Trigonal Zr3Si5C6Ge2 from first principles

Zr3Si5C6Ge2 was modelled from Sn3Si5C6Ge2 (P3m1; itself made from SiC by substitution) by replacing Sn by Zr.

How was it computed?
Structure relaxed by r2SCAN+rVV10 in the program VASP. Also run on that structure: the hybrid HSE06 (VASP).

Computing times, on virtual CPUs of a shared Intel Xeon server
Method | k-points | One run
r2SCAN+rVV10 (VASP) | 11×11×1 | 4.3 min on 4 CPUs
r2SCAN-L (VASP) | 11×11×1 | 7 min on 2 CPUs
HSE06 (VASP) | 10×10×1 | 23 min on 16 CPUs
One run is the wall time to compute the 16-atom cell from scratch, at fixed geometry with those k-points, plus any analysis of its bands, orbitals and charges, which differs between methods. HSE06 (VASP) takes its exact exchange from every second k-point along each axis.

A machine-learned potential finds that this structure, once disturbed, distorts and gains at least 116 meV per atom. The formation energy's elemental references include diamond-cubic C. HSE06 tends to make a metal's bands too wide and its moments too large, so a GGA is often nearer to measurement. The density of states is a broadened average over interpolated bands, and can be 20% or more from the value at the Fermi level itself.

What does the calculation predict?
Method | Formation energy (eV/atom) | Volume per atom (Å³) | Density of states within 0.4 eV of E_F (states/eV per atom)
r2SCAN+rVV10 | −0.044 | 14.24 | 0.21
HSE06 | n/a | n/a | 0.16

It has no band gap in r2SCAN+rVV10, and the states at the Fermi level are mainly Zr d and Ge p. It has none in HSE06 either.

Where are the atoms?
The crystal is trigonal (P3m1). Its primitive cell in POSCAR format:
Zr3Si5C6Ge2
1.0
1.6249 -2.8145 0
1.6249 2.8145 0
0 0 24.9097
C Si Ge Zr
6 5 2 3
Direct
0.6667 0.3333 0.3868
0 0 0.2605
0 0 0.978
0.6667 0.3333 0.8779
0 0 0.7779
0 0 0.4815
0.6667 0.3333 0.4613
0 0 0.0538
0.6667 0.3333 0.954
0.3333 0.6667 0.7537
0 0 0.8537
0.3333 0.6667 0.1123
0.3333 0.6667 0.6575
0.3333 0.6667 0.224
0 0 0.3495
0 0 0.5696